Relaxed structures: Pb2CdS2Se

One point defect at a time was put into Pb2CdS2Se: S vacancy (next to 3 Cd and 3 Pb); Se-on-S antisite (next to 3 Cd and 3 Pb). The perfect cell has 24 atoms. Its lattice was held, and the atoms relaxed.

A neutral S vacancy (next to 3 Cd and 3 Pb) in Pb2CdS2Se (P3m1), 24-atom cell, relaxed in PBE (GPAW):
{"group": "P3m1", "cell": {"a": 8.351, "c": 10.216}, "sites": [["Cd", "1b", "1/3", "2/3", 0.6443], ["Cd", "3d", 0.3571, 0.1785, 0.6581], ["Pb", "1a", 0, 0, 0.983], ["Pb", "1c", "2/3", "1/3", 0.3302], ["Pb", "3d", 0.012, 0.506, 0.9992], ["Pb", "3d", 0.1544, 0.3089, 0.3407], ["S", "1b", "1/3", "2/3", 0.1731], ["S", "3d", 0.3314, 0.1657, 0.1589], ["S", "3d", 0.5022, 0.0043, 0.5056], ["Se", "1c", "2/3", "1/3", 0.819], ["Se", "3d", 0.1641, 0.3281, 0.7912]]}

A neutral Se-on-S antisite (next to 3 Cd and 3 Pb) in Pb2CdS2Se (P3m1), 24-atom cell, relaxed in PBE (GPAW):
{"group": "P3m1", "cell": {"a": 8.351, "c": 10.216}, "sites": [["Cd", "1b", "1/3", "2/3", 0.6478], ["Cd", "3d", 0.3419, 0.1709, 0.6516], ["Pb", "1a", 0, 0, 0.9895], ["Pb", "1c", "2/3", "1/3", 0.3328], ["Pb", "3d", 0.002, 0.501, 0.9907], ["Pb", "3d", 0.1678, 0.3356, 0.3307], ["S", "1b", "1/3", "2/3", 0.1604], ["S", "3d", 0.001, 0.5005, 0.5114], ["S", "3d", 0.3333, 0.1667, 0.1656], ["Se", "1a", 0, 0, 0.5139], ["Se", "1c", "2/3", "1/3", 0.8056], ["Se", "3d", 0.1673, 0.3346, 0.8075]]}
